Relaxed structures: ZnSiN2

In ZnSiN2, every Si atom was replaced by Ge or Sn. Each began in the structure of ZnSiN2, and the atoms and the lattice relaxed within its symmetry.

ZnGeN2 (R3m), held on the lattice of ZnSiN2, relaxed in PBE (VASP):
{"group": "R3m", "cell": {"a": 3.086, "c": 15.69}, "sites": [["Ge", "3a", 0, 0, 0.4934], ["N", "3a", 0, 0, 0.3816], ["N", "3a", 0, 0, 0.8731], ["Zn", "3a", 0, 0, 0.0019]]}
